Relaxed structures: La2Zn4Al3Si

In La2Zn4Al3Si, one Zn atom in 12 (site 2 of 3) was replaced by Mg, Ga or Au. All runs used one cell of 30 atoms, in which the atoms and the lattice relaxed.

La2Zn4Al3Si (C222), relaxed in r2SCAN:
{"group": "C222", "cell": {"a": 6.084, "b": 6.107, "c": 10.534}, "sites": [["Al", "2c", 0, 0.5, 0.5], ["Al", "4k", 0.25, 0.25, 0.87], ["La", "4k", 0.25, 0.25, 0.2519], ["Si", "2d", 0, 0, 0.5], ["Zn", "2a", 0, 0, 0], ["Zn", "2b", 0, 0.5, 0], ["Zn", "4k", 0.25, 0.25, 0.6319]]}

La2Zn4Al3Si (C222), relaxed in PBEsol:
{"group": "C222", "cell": {"a": 6.034, "b": 6.048, "c": 10.442}, "sites": [["Al", "2c", 0, 0.5, 0.5], ["Al", "4k", 0.25, 0.25, 0.8692], ["La", "4k", 0.25, 0.25, 0.2527], ["Si", "2d", 0, 0, 0.5], ["Zn", "2a", 0, 0, 0], ["Zn", "2b", 0, 0.5, 0], ["Zn", "4k", 0.25, 0.25, 0.632]]}

La2Zn4Al3Si (C222), relaxed in HSE06:
{"group": "C222", "cell": {"a": 6.091, "b": 6.103, "c": 10.666}, "sites": [["Al", "2c", 0, 0.5, 0.5], ["Al", "4k", 0.25, 0.25, 0.868], ["La", "4k", 0.25, 0.25, 0.2533], ["Si", "2d", 0, 0, 0.5], ["Zn", "2a", 0, 0, 0], ["Zn", "2b", 0, 0.5, 0], ["Zn", "4k", 0.25, 0.25, 0.6328]]}

Mg substituting for Zn (site 2 of 3) in La2Zn4Al3Si (C222), 1 in 12, relaxed in r2SCAN:
{"group": "C222", "cell": {"a": 6.102, "b": 18.409, "c": 10.616}, "sites": [["Al", "2c", 0, 0.5, 0.5], ["Al", "4h", 0, 0.1705, 0.5], ["Al", "4k", 0.25, 0.25, 0.1254], ["Al", "8l", 0.2385, 0.0859, 0.8617], ["La", "4k", 0.25, 0.25, 0.7494], ["La", "8l", 0.2486, 0.4161, 0.2582], ["Mg", "2b", 0, 0.5, 0], ["Si", "2d", 0, 0, 0.5], ["Si", "4h", 0, 0.3304, 0.5], ["Zn", "2a", 0, 0, 0], ["Zn", "4g", 0, 0.1655, 0], ["Zn", "4g", 0, 0.3379, 0], ["Zn", "4k", 0.25, 0.25, 0.363], ["Zn", "8l", 0.2489, 0.0848, 0.6266]]}

Mg substituting for Zn (site 2 of 3) in La2Zn4Al3Si (C222), 1 in 12, relaxed in PBEsol:
{"group": "C222", "cell": {"a": 6.049, "b": 18.223, "c": 10.532}, "sites": [["Al", "2c", 0, 0.5, 0.5], ["Al", "4h", 0, 0.1702, 0.5], ["Al", "4k", 0.25, 0.25, 0.1264], ["Al", "8l", 0.238, 0.086, 0.8608], ["La", "4k", 0.25, 0.25, 0.7483], ["La", "8l", 0.2485, 0.4161, 0.2588], ["Mg", "2b", 0, 0.5, 0], ["Si", "2d", 0, 0, 0.5], ["Si", "4h", 0, 0.3306, 0.5], ["Zn", "2a", 0, 0, 0], ["Zn", "4g", 0, 0.1656, 0], ["Zn", "4g", 0, 0.3377, 0], ["Zn", "4k", 0.25, 0.25, 0.363], ["Zn", "8l", 0.2491, 0.0846, 0.6267]]}

Mg substituting for Zn (site 2 of 3) in La2Zn4Al3Si (C222), 1 in 12, relaxed in HSE06:
{"group": "C222", "cell": {"a": 6.103, "b": 18.363, "c": 10.768}, "sites": [["Al", "2c", 0, 0.5, 0.5], ["Al", "4h", 0, 0.17, 0.5], ["Al", "4k", 0.25, 0.25, 0.129], ["Al", "8l", 0.24, 0.0858, 0.8607], ["La", "4k", 0.25, 0.25, 0.7469], ["La", "8l", 0.2489, 0.4163, 0.259], ["Mg", "2b", 0, 0.5, 0], ["Si", "2d", 0, 0, 0.5], ["Si", "4h", 0, 0.3308, 0.5], ["Zn", "2a", 0, 0, 0], ["Zn", "4g", 0, 0.166, 0], ["Zn", "4g", 0, 0.3367, 0], ["Zn", "4k", 0.25, 0.25, 0.3629], ["Zn", "8l", 0.249, 0.0846, 0.6284]]}

Ga substituting for Zn (site 2 of 3) in La2Zn4Al3Si (C222), 1 in 12, relaxed in r2SCAN:
{"group": "C222", "cell": {"a": 6.075, "b": 18.318, "c": 10.57}, "sites": [["Al", "2c", 0, 0.5, 0.5], ["Al", "4h", 0, 0.1652, 0.5], ["Al", "4k", 0.25, 0.25, 0.134], ["Al", "8l", 0.2465, 0.0854, 0.8696], ["Ga", "2b", 0, 0.5, 0], ["La", "4k", 0.25, 0.25, 0.7467], ["La", "8l", 0.2492, 0.4169, 0.2506], ["Si", "2d", 0, 0, 0.5], ["Si", "4h", 0, 0.3346, 0.5], ["Zn", "2a", 0, 0, 0], ["Zn", "4g", 0, 0.1689, 0], ["Zn", "4g", 0, 0.3307, 0], ["Zn", "4k", 0.25, 0.25, 0.3706], ["Zn", "8l", 0.2498, 0.4173, 0.6329]]}

Ga substituting for Zn (site 2 of 3) in La2Zn4Al3Si (C222), 1 in 12, relaxed in PBEsol:
{"group": "C222", "cell": {"a": 6.025, "b": 18.157, "c": 10.468}, "sites": [["Al", "2c", 0, 0.5, 0.5], ["Al", "4h", 0, 0.1652, 0.5], ["Al", "4k", 0.25, 0.25, 0.1349], ["Al", "8l", 0.2458, 0.0856, 0.869], ["Ga", "2b", 0, 0.5, 0], ["La", "4k", 0.25, 0.25, 0.7459], ["La", "8l", 0.2489, 0.417, 0.2511], ["Si", "2d", 0, 0, 0.5], ["Si", "4h", 0, 0.3346, 0.5], ["Zn", "2a", 0, 0, 0], ["Zn", "4g", 0, 0.1692, 0], ["Zn", "4g", 0, 0.3308, 0], ["Zn", "4k", 0.25, 0.25, 0.3707], ["Zn", "8l", 0.2498, 0.4173, 0.6329]]}

Ga substituting for Zn (site 2 of 3) in La2Zn4Al3Si (C222), 1 in 12, relaxed in HSE06:
{"group": "C222", "cell": {"a": 6.083, "b": 18.337, "c": 10.674}, "sites": [["Al", "2c", 0, 0.5, 0.5], ["Al", "4h", 0, 0.1649, 0.5], ["Al", "4k", 0.25, 0.25, 0.1359], ["Al", "8l", 0.247, 0.0853, 0.8682], ["Ga", "2b", 0, 0.5, 0], ["La", "4k", 0.25, 0.25, 0.7457], ["La", "8l", 0.2493, 0.417, 0.2514], ["Si", "2d", 0, 0, 0.5], ["Si", "4h", 0, 0.3348, 0.5], ["Zn", "2a", 0, 0, 0], ["Zn", "4g", 0, 0.1688, 0], ["Zn", "4g", 0, 0.3307, 0], ["Zn", "4k", 0.25, 0.25, 0.3701], ["Zn", "8l", 0.2496, 0.4174, 0.6339]]}

Au substituting for Zn (site 2 of 3) in La2Zn4Al3Si (C222), 1 in 12, relaxed in r2SCAN:
{"group": "C222", "cell": {"a": 6.11, "b": 18.338, "c": 10.525}, "sites": [["Al", "2c", 0, 0.5, 0.5], ["Al", "4h", 0, 0.1668, 0.5], ["Al", "4k", 0.25, 0.25, 0.1302], ["Al", "8l", 0.2494, 0.417, 0.8705], ["Au", "2b", 0, 0.5, 0], ["La", "4k", 0.25, 0.25, 0.7472], ["La", "8l", 0.2484, 0.0837, 0.2545], ["Si", "2d", 0, 0, 0.5], ["Si", "4h", 0, 0.3331, 0.5], ["Zn", "2a", 0, 0, 0], ["Zn", "4g", 0, 0.1668, 0], ["Zn", "4g", 0, 0.3323, 0], ["Zn", "4k", 0.25, 0.25, 0.3687], ["Zn", "8l", 0.2495, 0.4166, 0.6315]]}

Au substituting for Zn (site 2 of 3) in La2Zn4Al3Si (C222), 1 in 12, relaxed in PBEsol:
{"group": "C222", "cell": {"a": 6.055, "b": 18.165, "c": 10.443}, "sites": [["Al", "2c", 0, 0.5, 0.5], ["Al", "4h", 0, 0.1671, 0.5], ["Al", "4k", 0.25, 0.25, 0.1303], ["Al", "8l", 0.25, 0.417, 0.869], ["Au", "2b", 0, 0.5, 0], ["La", "4k", 0.25, 0.25, 0.7468], ["La", "8l", 0.2486, 0.0837, 0.2554], ["Si", "2d", 0, 0, 0.5], ["Si", "4h", 0, 0.3329, 0.5], ["Zn", "2a", 0, 0, 0], ["Zn", "4g", 0, 0.1664, 0], ["Zn", "4g", 0, 0.3329, 0], ["Zn", "4k", 0.25, 0.25, 0.3679], ["Zn", "8l", 0.2497, 0.4164, 0.6313]]}

Au substituting for Zn (site 2 of 3) in La2Zn4Al3Si (C222), 1 in 12, relaxed in HSE06:
{"group": "C222", "cell": {"a": 6.114, "b": 18.339, "c": 10.637}, "sites": [["Al", "2c", 0, 0.5, 0.5], ["Al", "4h", 0, 0.1665, 0.5], ["Al", "4k", 0.25, 0.25, 0.1321], ["Al", "8l", 0.2479, 0.4176, 0.8695], ["Au", "2b", 0, 0.5, 0], ["La", "4k", 0.25, 0.25, 0.7456], ["La", "8l", 0.2484, 0.0836, 0.2555], ["Si", "2d", 0, 0, 0.5], ["Si", "4h", 0, 0.3334, 0.5], ["Zn", "2a", 0, 0, 0], ["Zn", "4g", 0, 0.1666, 0], ["Zn", "4g", 0, 0.3322, 0], ["Zn", "4k", 0.25, 0.25, 0.3682], ["Zn", "8l", 0.2494, 0.4167, 0.6328]]}
